Relaxed structures: ScIrAl2

Films of ScIrAl2 with (001) faces were cut to different thicknesses. Each has the bulk's composition, and bare surfaces. Indices refer to the conventional cell of the ordered crystal (Cmcm). The in-plane lattice was held at the bulk's, and all atoms relaxed.

ScIrAl2 (Cmcm), relaxed in PBEsol:
{"group": "Cmcm", "cell": {"a": 4.086, "b": 9.482, "c": 7.016}, "sites": [["Al", "8f", 0, 0.3551, 0.5527], ["Ir", "4c", 0, 0.2135, 0.25], ["Sc", "4c", 0, 0.0711, 0.75]]}

ScIrAl2 (Cmcm), relaxed in r2SCAN+SOC:
{"group": "Cmcm", "cell": {"a": 4.111, "b": 9.549, "c": 7.012}, "sites": [["Al", "8f", 0, 0.3529, 0.553], ["Ir", "4c", 0, 0.2122, 0.25], ["Sc", "4c", 0, 0.0703, 0.75]]}

The (001) surface of ScIrAl2 (Cmcm), 3.5 Å film, relaxed in r2SCAN:
4
Lattice="5.2011 0.004 0 -1.6258 3.7734 0 0 0 15.7689" pbc="T T F"
Al 3.107 1.339 6.613
Sc 0.577 0.249 7.884
Ir 1.768 2.999 7.884
Al 3.107 1.339 9.156

The (001) surface of ScIrAl2 (Cmcm), 3.5 Å film, relaxed in PBEsol:
4
Lattice="5.1625 0 0 -1.6166 3.7521 0 0 0 15.7689" pbc="T T F"
Al 3.093 1.333 6.599
Sc 0.571 0.246 7.884
Ir 1.734 2.972 7.884
Al 3.093 1.333 9.17

The (001) surface of ScIrAl2 (Cmcm), 3.5 Å film, relaxed in r2SCAN+SOC:
4
Lattice="5.1982 0.0016 0 -1.6267 3.7754 0 0 0 15.7689" pbc="T T F"
Al 3.101 1.336 6.612
Sc 0.586 0.252 7.884
Ir 1.763 2.998 7.884
Al 3.101 1.336 9.157

The (001) surface of ScIrAl2 (Cmcm), 7.0 Å film, relaxed in r2SCAN:
8
Lattice="5.2011 0.004 0 -1.6258 3.7734 0 0 0 19.2769" pbc="T T F"
Al 3.009 1.297 6.619
Ir 1.708 2.973 7.794
Sc 0.579 0.249 7.991
Al 3.083 1.328 9.322
Al 0.493 2.449 9.955
Sc 2.997 3.528 11.285
Ir 1.868 0.805 11.482
Al 0.566 2.481 12.657

The (001) surface of ScIrAl2 (Cmcm), 7.0 Å film, relaxed in PBEsol:
8
Lattice="5.1625 0 0 -1.6166 3.7521 0 0 0 19.2769" pbc="T T F"
Al 3.045 1.312 6.616
Ir 1.687 2.951 7.801
Sc 0.595 0.256 7.991
Al 3.081 1.327 9.319
Al 0.465 2.425 9.958
Sc 2.951 3.496 11.286
Ir 1.858 0.801 11.476
Al 0.501 2.44 12.661

The (001) surface of ScIrAl2 (Cmcm), 7.0 Å film, relaxed in r2SCAN+SOC:
8
Lattice="5.1982 0.0016 0 -1.6267 3.7754 0 0 0 19.2769" pbc="T T F"
Al 3.004 1.295 6.623
Ir 1.706 2.973 7.799
Sc 0.581 0.25 7.993
Al 3.079 1.327 9.321
Al 0.492 2.45 9.956
Sc 2.99 3.527 11.284
Ir 1.866 0.804 11.478
Al 0.567 2.482 12.653

The (001) surface of ScIrAl2 (Cmcm), 10.5 Å film, relaxed in r2SCAN:
12
Lattice="5.2011 0.004 0 -1.6258 3.7734 0 0 0 22.7848" pbc="T T F"
Al 3.026 1.304 6.591
Ir 1.725 2.98 7.765
Sc 0.599 0.258 8.016
Al 3.107 1.339 9.292
Al 0.534 2.467 9.99
Ir 1.876 0.808 11.392
Sc 3.002 3.53 11.392
Al 0.534 2.467 12.795
Al 3.107 1.339 13.492
Sc 0.599 0.258 14.768
Ir 1.725 2.98 15.02
Al 3.026 1.304 16.194

The (001) surface of ScIrAl2 (Cmcm), 10.5 Å film, relaxed in PBEsol:
12
Lattice="5.1625 0 0 -1.6166 3.7521 0 0 0 22.7848" pbc="T T F"
Al 3.047 1.313 6.591
Ir 1.69 2.953 7.773
Sc 0.602 0.26 8.017
Al 3.094 1.333 9.298
Al 0.497 2.439 9.992
Ir 1.855 0.799 11.392
Sc 2.958 3.499 11.392
Al 0.497 2.439 12.793
Al 3.094 1.333 13.487
Sc 0.602 0.26 14.767
Ir 1.69 2.953 15.011
Al 3.047 1.313 16.193

The (001) surface of ScIrAl2 (Cmcm), 10.5 Å film, relaxed in r2SCAN+SOC:
12
Lattice="5.1982 0.0016 0 -1.6267 3.7754 0 0 0 22.7848" pbc="T T F"
Al 3.025 1.303 6.6
Ir 1.72 2.979 7.772
Sc 0.601 0.259 8.021
Al 3.107 1.339 9.294
Al 0.532 2.467 9.992
Ir 1.873 0.807 11.392
Sc 2.996 3.529 11.392
Al 0.532 2.467 12.792
Al 3.107 1.339 13.491
Sc 0.601 0.259 14.764
Ir 1.72 2.979 15.013
Al 3.025 1.303 16.185

The (001) surface of ScIrAl2 (Cmcm), 14.0 Å film, relaxed in r2SCAN:
16
Lattice="5.2011 0.004 0 -1.6258 3.7734 0 0 0 26.2927" pbc="T T F"
Al 3.012 1.298 6.594
Ir 1.692 2.966 7.766
Sc 0.585 0.252 8.002
Al 3.106 1.338 9.296
Al 0.521 2.461 9.99
Ir 1.863 0.803 11.379
Sc 2.97 3.517 11.469
Al 0.48 2.444 12.772
Al 3.096 1.334 13.521
Sc 0.605 0.261 14.823
Ir 1.712 2.975 14.914
Al 3.054 1.316 16.303
Al 0.47 2.439 16.996
Sc 2.99 3.525 18.29
Ir 1.884 0.812 18.527
Al 0.564 2.48 19.699

The (001) surface of ScIrAl2 (Cmcm), 14.0 Å film, relaxed in PBEsol:
16
Lattice="5.1625 0 0 -1.6166 3.7521 0 0 0 26.2927" pbc="T T F"
Al 3.05 1.314 6.598
Ir 1.665 2.942 7.777
Sc 0.599 0.258 8.003
Al 3.101 1.336 9.302
Al 0.49 2.436 9.995
Ir 1.855 0.799 11.382
Sc 2.936 3.489 11.465
Al 0.453 2.42 12.777
Al 3.092 1.332 13.516
Sc 0.61 0.263 14.828
Ir 1.691 2.953 14.911
Al 3.056 1.317 16.298
Al 0.445 2.416 16.99
Sc 2.947 3.494 18.289
Ir 1.881 0.81 18.516
Al 0.496 2.438 19.694

The (001) surface of ScIrAl2 (Cmcm), 14.0 Å film, relaxed in r2SCAN+SOC:
16
Lattice="5.1982 0.0016 0 -1.6267 3.7754 0 0 0 26.2927" pbc="T T F"
Al 3.012 1.298 6.602
Ir 1.691 2.967 7.77
Sc 0.587 0.253 8.007
Al 3.103 1.337 9.297
Al 0.52 2.462 9.992
Ir 1.86 0.801 11.379
Sc 2.965 3.516 11.47
Al 0.48 2.445 12.772
Al 3.092 1.332 13.521
Sc 0.606 0.261 14.823
Ir 1.712 2.976 14.913
Al 3.052 1.315 16.301
Al 0.469 2.44 16.996
Sc 2.984 3.524 18.286
Ir 1.881 0.81 18.522
Al 0.559 2.479 19.691
